Relaxed structures: MnGeO3

Hydrostatic pressure was applied to MnGeO3. The atoms and the lattice relaxed at each pressure.

MnGeO3 (R-3), at 5 GPa, spin-polarized, relaxed in r2SCAN (VASP):
{"group": "R-3", "cell": {"a": 4.983, "c": 14.194}, "sites": [["Ge", "6c", 0, 0, 0.1568], ["Mn", "6c", 0, 0, 0.3626], ["O", "18f", 0.0131, 0.3809, 0.4252]]}

MnGeO3 (R-3), at 5 GPa, spin-polarized, relaxed in PBEsol (VASP):
{"group": "R-3", "cell": {"a": 4.975, "c": 14.141}, "sites": [["Ge", "6c", 0, 0, 0.1564], ["Mn", "6c", 0, 0, 0.3626], ["O", "18f", 0.0136, 0.3789, 0.4244]]}

MnGeO3 (R-3), at 10 GPa, spin-polarized, relaxed in r2SCAN (VASP):
{"group": "R-3", "cell": {"a": 4.953, "c": 14.041}, "sites": [["Ge", "6c", 0, 0, 0.1565], ["Mn", "6c", 0, 0, 0.3626], ["O", "18f", 0.0131, 0.3809, 0.4246]]}

MnGeO3 (R-3), at 10 GPa, spin-polarized, relaxed in PBEsol (VASP):
{"group": "R-3", "cell": {"a": 4.943, "c": 13.987}, "sites": [["Ge", "6c", 0, 0, 0.1562], ["Mn", "6c", 0, 0, 0.3624], ["O", "18f", 0.0136, 0.3788, 0.4239]]}

MnGeO3 (R-3), at 15 GPa, spin-polarized, relaxed in r2SCAN (VASP):
{"group": "R-3", "cell": {"a": 4.926, "c": 13.904}, "sites": [["Ge", "6c", 0, 0, 0.1563], ["Mn", "6c", 0, 0, 0.3624], ["O", "18f", 0.0131, 0.3808, 0.4242]]}

MnGeO3 (R-3), at 15 GPa, spin-polarized, relaxed in PBEsol (VASP):
{"group": "R-3", "cell": {"a": 4.916, "c": 13.84}, "sites": [["Ge", "6c", 0, 0, 0.156], ["Mn", "6c", 0, 0, 0.3625], ["O", "18f", 0.0135, 0.6346, 0.4234]]}

MnGeO3 (R-3), at 20 GPa, spin-polarized, relaxed in r2SCAN (VASP):
{"group": "R-3", "cell": {"a": 4.902, "c": 13.775}, "sites": [["Ge", "6c", 0, 0, 0.1562], ["Mn", "6c", 0, 0, 0.3626], ["O", "18f", 0.0131, 0.6322, 0.4238]]}

MnGeO3 (R-3), at 20 GPa, spin-polarized, relaxed in PBEsol (VASP):
{"group": "R-3", "cell": {"a": 4.893, "c": 13.698}, "sites": [["Ge", "6c", 0, 0, 0.1558], ["Mn", "6c", 0, 0, 0.3629], ["O", "18f", 0.0135, 0.3793, 0.4229]]}
